Relaxed structures: YZnSn2

Biaxial strain was applied to YZnSn2 in the (001) plane. Positive strain is tensile. The atoms and the rest of the lattice relaxed, so that the only stress is the imposed one.

YZnSn2 (P4/nmm), relaxed in rev-vdW-DF2 (VASP):
{"group": "P4/nmm", "origin": 2, "cell": {"a": 4.353, "c": 9.742}, "sites": [["Sn", "2b", 0.25, 0.75, 0.5], ["Sn", "2c", 0.25, 0.25, 0.1856], ["Y", "2c", 0.25, 0.25, 0.753], ["Zn", "2a", 0.25, 0.75, 0]]}

YZnSn2 (P4/nmm), relaxed in r2SCAN+SOC (our DFT code):
{"group": "P4/nmm", "origin": 2, "cell": {"a": 4.333, "c": 9.901}, "sites": [["Sn", "2b", 0.25, 0.75, 0.5], ["Sn", "2c", 0.25, 0.25, 0.1768], ["Y", "2c", 0.25, 0.25, 0.7505], ["Zn", "2a", 0.25, 0.75, 0]]}

YZnSn2 (P4/nmm), relaxed in HSE06 (our DFT code):
{"group": "P4/nmm", "origin": 2, "cell": {"a": 4.337, "c": 9.885}, "sites": [["Sn", "2b", 0.25, 0.75, 0.5], ["Sn", "2c", 0.25, 0.25, 0.1823], ["Y", "2c", 0.25, 0.25, 0.7482], ["Zn", "2a", 0.25, 0.75, 0]]}

YZnSn2 (P4/nmm), relaxed in LDA (SIESTA):
{"group": "P4/nmm", "origin": 2, "cell": {"a": 4.265, "c": 9.569}, "sites": [["Sn", "2b", 0.25, 0.75, 0.5], ["Sn", "2c", 0.25, 0.25, 0.184], ["Y", "2c", 0.25, 0.25, 0.7538], ["Zn", "2a", 0.25, 0.75, 0]]}

YZnSn2 (P4/nmm), -1% biaxial strain in the (001) plane, relaxed in r2SCAN (our DFT code):
{"group": "P4/nmm", "origin": 2, "cell": {"a": 4.293, "c": 9.993}, "sites": [["Sn", "2b", 0.25, 0.75, 0.5], ["Sn", "2c", 0.25, 0.25, 0.1766], ["Y", "2c", 0.25, 0.25, 0.7493], ["Zn", "2a", 0.25, 0.75, 0]]}

YZnSn2 (P4/nmm), -1% biaxial strain in the (001) plane, relaxed in PBEsol (our DFT code):
{"group": "P4/nmm", "origin": 2, "cell": {"a": 4.263, "c": 9.754}, "sites": [["Sn", "2b", 0.25, 0.75, 0.5], ["Sn", "2c", 0.25, 0.25, 0.1834], ["Y", "2c", 0.25, 0.25, 0.7511], ["Zn", "2a", 0.25, 0.75, 0]]}

YZnSn2 (P4/nmm), -1% biaxial strain in the (001) plane, relaxed in r2SCAN+SOC (our DFT code):
{"group": "P4/nmm", "origin": 2, "cell": {"a": 4.29, "c": 10.002}, "sites": [["Sn", "2b", 0.25, 0.75, 0.5], ["Sn", "2c", 0.25, 0.25, 0.1764], ["Y", "2c", 0.25, 0.25, 0.7491], ["Zn", "2a", 0.25, 0.75, 0]]}

YZnSn2 (P4/nmm), -1% biaxial strain in the (001) plane, relaxed in HSE06 (our DFT code):
{"group": "P4/nmm", "origin": 2, "cell": {"a": 4.293, "c": 9.996}, "sites": [["Sn", "2b", 0.25, 0.75, 0.5], ["Sn", "2c", 0.25, 0.25, 0.1817], ["Y", "2c", 0.25, 0.25, 0.7473], ["Zn", "2a", 0.25, 0.75, 0]]}

YZnSn2 (P4/nmm), -0.5% biaxial strain in the (001) plane, relaxed in r2SCAN (our DFT code):
{"group": "P4/nmm", "origin": 2, "cell": {"a": 4.315, "c": 9.941}, "sites": [["Sn", "2b", 0.25, 0.75, 0.5], ["Sn", "2c", 0.25, 0.25, 0.1769], ["Y", "2c", 0.25, 0.25, 0.7501], ["Zn", "2a", 0.25, 0.75, 0]]}

YZnSn2 (P4/nmm), -0.5% biaxial strain in the (001) plane, relaxed in PBEsol (our DFT code):
{"group": "P4/nmm", "origin": 2, "cell": {"a": 4.285, "c": 9.709}, "sites": [["Sn", "2b", 0.25, 0.75, 0.5], ["Sn", "2c", 0.25, 0.25, 0.1835], ["Y", "2c", 0.25, 0.25, 0.7519], ["Zn", "2a", 0.25, 0.75, 0]]}

YZnSn2 (P4/nmm), -0.5% biaxial strain in the (001) plane, relaxed in r2SCAN+SOC (our DFT code):
{"group": "P4/nmm", "origin": 2, "cell": {"a": 4.311, "c": 9.95}, "sites": [["Sn", "2b", 0.25, 0.75, 0.5], ["Sn", "2c", 0.25, 0.25, 0.1766], ["Y", "2c", 0.25, 0.25, 0.7498], ["Zn", "2a", 0.25, 0.75, 0]]}

YZnSn2 (P4/nmm), -0.5% biaxial strain in the (001) plane, relaxed in HSE06 (our DFT code):
{"group": "P4/nmm", "origin": 2, "cell": {"a": 4.315, "c": 9.944}, "sites": [["Sn", "2b", 0.25, 0.75, 0.5], ["Sn", "2c", 0.25, 0.25, 0.182], ["Y", "2c", 0.25, 0.25, 0.7478], ["Zn", "2a", 0.25, 0.75, 0]]}

YZnSn2 (P4/nmm), +0.5% biaxial strain in the (001) plane, relaxed in r2SCAN (our DFT code):
{"group": "P4/nmm", "origin": 2, "cell": {"a": 4.358, "c": 9.845}, "sites": [["Sn", "2b", 0.25, 0.75, 0.5], ["Sn", "2c", 0.25, 0.25, 0.1771], ["Y", "2c", 0.25, 0.25, 0.7516], ["Zn", "2a", 0.25, 0.75, 0]]}

YZnSn2 (P4/nmm), +0.5% biaxial strain in the (001) plane, relaxed in PBEsol (our DFT code):
{"group": "P4/nmm", "origin": 2, "cell": {"a": 4.328, "c": 9.623}, "sites": [["Sn", "2b", 0.25, 0.75, 0.5], ["Sn", "2c", 0.25, 0.25, 0.1837], ["Y", "2c", 0.25, 0.25, 0.7535], ["Zn", "2a", 0.25, 0.75, 0]]}

YZnSn2 (P4/nmm), +0.5% biaxial strain in the (001) plane, relaxed in r2SCAN+SOC (our DFT code):
{"group": "P4/nmm", "origin": 2, "cell": {"a": 4.355, "c": 9.854}, "sites": [["Sn", "2b", 0.25, 0.75, 0.5], ["Sn", "2c", 0.25, 0.25, 0.1769], ["Y", "2c", 0.25, 0.25, 0.7512], ["Zn", "2a", 0.25, 0.75, 0]]}

YZnSn2 (P4/nmm), +0.5% biaxial strain in the (001) plane, relaxed in HSE06 (our DFT code):
{"group": "P4/nmm", "origin": 2, "cell": {"a": 4.358, "c": 9.835}, "sites": [["Sn", "2b", 0.25, 0.75, 0.5], ["Sn", "2c", 0.25, 0.25, 0.1824], ["Y", "2c", 0.25, 0.25, 0.7486], ["Zn", "2a", 0.25, 0.75, 0]]}

YZnSn2 (P4/nmm), +1% biaxial strain in the (001) plane, relaxed in r2SCAN (our DFT code):
{"group": "P4/nmm", "origin": 2, "cell": {"a": 4.38, "c": 9.803}, "sites": [["Sn", "2b", 0.25, 0.75, 0.5], ["Sn", "2c", 0.25, 0.25, 0.1771], ["Y", "2c", 0.25, 0.25, 0.7523], ["Zn", "2a", 0.25, 0.75, 0]]}

YZnSn2 (P4/nmm), +1% biaxial strain in the (001) plane, relaxed in PBEsol (our DFT code):
{"group": "P4/nmm", "origin": 2, "cell": {"a": 4.35, "c": 9.584}, "sites": [["Sn", "2b", 0.25, 0.75, 0.5], ["Sn", "2c", 0.25, 0.25, 0.1838], ["Y", "2c", 0.25, 0.25, 0.7541], ["Zn", "2a", 0.25, 0.75, 0]]}

YZnSn2 (P4/nmm), +1% biaxial strain in the (001) plane, relaxed in rev-vdW-DF2 (VASP):
{"group": "P4/nmm", "origin": 2, "cell": {"a": 4.397, "c": 9.663}, "sites": [["Sn", "2b", 0.25, 0.75, 0.5], ["Sn", "2c", 0.25, 0.25, 0.1858], ["Y", "2c", 0.25, 0.25, 0.7543], ["Zn", "2a", 0.25, 0.75, 0]]}

YZnSn2 (P4/nmm), +1% biaxial strain in the (001) plane, relaxed in r2SCAN+SOC (our DFT code):
{"group": "P4/nmm", "origin": 2, "cell": {"a": 4.376, "c": 9.811}, "sites": [["Sn", "2b", 0.25, 0.75, 0.5], ["Sn", "2c", 0.25, 0.25, 0.1769], ["Y", "2c", 0.25, 0.25, 0.7519], ["Zn", "2a", 0.25, 0.75, 0]]}

YZnSn2 (P4/nmm), +1% biaxial strain in the (001) plane, relaxed in HSE06 (our DFT code):
{"group": "P4/nmm", "origin": 2, "cell": {"a": 4.38, "c": 9.798}, "sites": [["Sn", "2b", 0.25, 0.75, 0.5], ["Sn", "2c", 0.25, 0.25, 0.1825], ["Y", "2c", 0.25, 0.25, 0.7492], ["Zn", "2a", 0.25, 0.75, 0]]}

YZnSn2 (P4/nmm), +1% biaxial strain in the (001) plane, relaxed in LDA (SIESTA):
{"group": "P4/nmm", "origin": 2, "cell": {"a": 4.307, "c": 9.489}, "sites": [["Sn", "2b", 0.25, 0.75, 0.5], ["Sn", "2c", 0.25, 0.25, 0.1841], ["Y", "2c", 0.25, 0.25, 0.7552], ["Zn", "2a", 0.25, 0.75, 0]]}

YZnSn2 (P4/nmm), +1% biaxial strain in the (001) plane, other dimensions held, relaxed in r2SCAN (our DFT code):
{"group": "P4/nmm", "origin": 2, "cell": {"a": 4.38, "c": 9.892}, "sites": [["Sn", "2b", 0.25, 0.75, 0.5], ["Sn", "2c", 0.25, 0.25, 0.1761], ["Y", "2c", 0.25, 0.25, 0.7516], ["Zn", "2a", 0.25, 0.75, 0]]}

YZnSn2 (P4/nmm), +1% biaxial strain in the (001) plane, other dimensions held, relaxed in PBEsol (our DFT code):
{"group": "P4/nmm", "origin": 2, "cell": {"a": 4.35, "c": 9.664}, "sites": [["Sn", "2b", 0.25, 0.75, 0.5], ["Sn", "2c", 0.25, 0.25, 0.183], ["Y", "2c", 0.25, 0.25, 0.7536], ["Zn", "2a", 0.25, 0.75, 0]]}

YZnSn2 (P4/nmm), +1% biaxial strain in the (001) plane, other dimensions held, relaxed in r2SCAN+SOC (our DFT code):
{"group": "P4/nmm", "origin": 2, "cell": {"a": 4.376, "c": 9.901}, "sites": [["Sn", "2b", 0.25, 0.75, 0.5], ["Sn", "2c", 0.25, 0.25, 0.1759], ["Y", "2c", 0.25, 0.25, 0.7513], ["Zn", "2a", 0.25, 0.75, 0]]}

YZnSn2 (P4/nmm), +1% biaxial strain in the (001) plane, other dimensions held, relaxed in HSE06 (our DFT code):
{"group": "P4/nmm", "origin": 2, "cell": {"a": 4.38, "c": 9.888}, "sites": [["Sn", "2b", 0.25, 0.75, 0.5], ["Sn", "2c", 0.25, 0.25, 0.1817], ["Y", "2c", 0.25, 0.25, 0.7485], ["Zn", "2a", 0.25, 0.75, 0]]}
